Relaxed structures: Y2GaTe

In Y2GaTe, one Y atom in 14 was replaced by Sc or Lu. All runs used one cell of 28 atoms, in which the atoms and the lattice relaxed.

Y2GaTe (R-3m), relaxed in HSE06:
{"group": "R-3m", "cell": {"a": 4.086, "c": 22.765}, "sites": [["Ga", "3a", 0, 0, 0], ["Te", "3b", 0, 0, 0.5], ["Y", "6c", 0, 0, 0.2547]]}

Sc substituting for Y in Y2GaTe (R-3m), 1 in 14, relaxed in r2SCAN:
{"group": "R3", "cell": {"a": 10.838, "c": 22.538}, "sites": [["Ga", "3a", 0, 0, 0.0007], ["Ga", "9b", 0.0446, 0.2192, 0.6686], ["Ga", "9b", 0.1454, 0.7158, 0.9994], ["Sc", "3a", 0, 0, 0.7483], ["Te", "3a", 0, 0, 0.4988], ["Te", "9b", 0.0467, 0.2382, 0.1659], ["Te", "9b", 0.146, 0.7107, 0.4995], ["Y", "3a", 0, 0, 0.2546], ["Y", "9b", 0.0416, 0.2383, 0.9246], ["Y", "9b", 0.0508, 0.2415, 0.4106], ["Y", "9b", 0.1398, 0.7138, 0.2535], ["Y", "9b", 0.141, 0.7144, 0.7437]]}

Sc substituting for Y in Y2GaTe (R-3m), 1 in 14, relaxed in PBEsol:
{"group": "R3", "cell": {"a": 10.633, "c": 22.387}, "sites": [["Ga", "3a", 0, 0, 0.9994], ["Ga", "9b", 0.0487, 0.8126, 0.6673], ["Ga", "9b", 0.1608, 0.4504, 0.9978], ["Sc", "3a", 0, 0, 0.2492], ["Te", "3a", 0, 0, 0.5015], ["Te", "9b", 0.0431, 0.8124, 0.1667], ["Te", "9b", 0.1417, 0.4289, 0.5012], ["Y", "3a", 0, 0, 0.7469], ["Y", "9b", 0.0473, 0.8063, 0.4145], ["Y", "9b", 0.0477, 0.8073, 0.9223], ["Y", "9b", 0.1353, 0.4279, 0.7427], ["Y", "9b", 0.1423, 0.4245, 0.255]]}

Sc substituting for Y in Y2GaTe (R-3m), 1 in 14, relaxed in HSE06:
{"group": "R3", "cell": {"a": 10.742, "c": 22.772}, "sites": [["Ga", "3a", 0, 0, 0.0013], ["Ga", "9b", 0.0437, 0.2001, 0.6699], ["Ga", "9b", 0.1473, 0.7157, 0.9984], ["Sc", "3a", 0, 0, 0.7576], ["Te", "3a", 0, 0, 0.4967], ["Te", "9b", 0.0437, 0.2374, 0.1646], ["Te", "9b", 0.1435, 0.7095, 0.5013], ["Y", "3a", 0, 0, 0.2523], ["Y", "9b", 0.0369, 0.2379, 0.9261], ["Y", "9b", 0.0524, 0.2447, 0.41], ["Y", "9b", 0.1385, 0.7131, 0.7432], ["Y", "9b", 0.1405, 0.7173, 0.2506]]}

Lu substituting for Y in Y2GaTe (R-3m), 1 in 14, relaxed in r2SCAN:
{"group": "R3", "cell": {"a": 10.87, "c": 22.569}, "sites": [["Ga", "3a", 0, 0, 0.0003], ["Ga", "9b", 0.0464, 0.2315, 0.6674], ["Ga", "9b", 0.1439, 0.7147, 0.9998], ["Lu", "3a", 0, 0, 0.7451], ["Te", "3a", 0, 0, 0.4996], ["Te", "9b", 0.0474, 0.2382, 0.1664], ["Te", "9b", 0.1447, 0.7126, 0.4997], ["Y", "3a", 0, 0, 0.2552], ["Y", "9b", 0.0452, 0.2383, 0.9233], ["Y", "9b", 0.0488, 0.2395, 0.411], ["Y", "9b", 0.1415, 0.7138, 0.2549], ["Y", "9b", 0.1423, 0.7145, 0.7441]]}

Lu substituting for Y in Y2GaTe (R-3m), 1 in 14, relaxed in PBEsol:
{"group": "R3", "cell": {"a": 10.666, "c": 22.405}, "sites": [["Ga", "3a", 0, 0, 0.0003], ["Ga", "9b", 0.0461, 0.2311, 0.6674], ["Ga", "9b", 0.1438, 0.7144, 0.9998], ["Lu", "3a", 0, 0, 0.7464], ["Te", "3a", 0, 0, 0.4995], ["Te", "9b", 0.0473, 0.238, 0.1663], ["Te", "9b", 0.1447, 0.7125, 0.4999], ["Y", "3a", 0, 0, 0.254], ["Y", "9b", 0.0452, 0.2385, 0.9223], ["Y", "9b", 0.0488, 0.2396, 0.4121], ["Y", "9b", 0.1414, 0.7138, 0.2537], ["Y", "9b", 0.1422, 0.7146, 0.7451]]}

Lu substituting for Y in Y2GaTe (R-3m), 1 in 14, relaxed in HSE06:
{"group": "R3", "cell": {"a": 10.795, "c": 22.749}, "sites": [["Ga", "3a", 0, 0, 0.0004], ["Ga", "9b", 0.047, 0.2321, 0.6672], ["Ga", "9b", 0.1436, 0.7141, 0.9998], ["Lu", "3a", 0, 0, 0.7462], ["Te", "3a", 0, 0, 0.4995], ["Te", "9b", 0.0471, 0.238, 0.1664], ["Te", "9b", 0.1443, 0.713, 0.5], ["Y", "3a", 0, 0, 0.2542], ["Y", "9b", 0.0456, 0.2382, 0.9225], ["Y", "9b", 0.0485, 0.2394, 0.4118], ["Y", "9b", 0.1419, 0.7143, 0.2539], ["Y", "9b", 0.1421, 0.7143, 0.745]]}
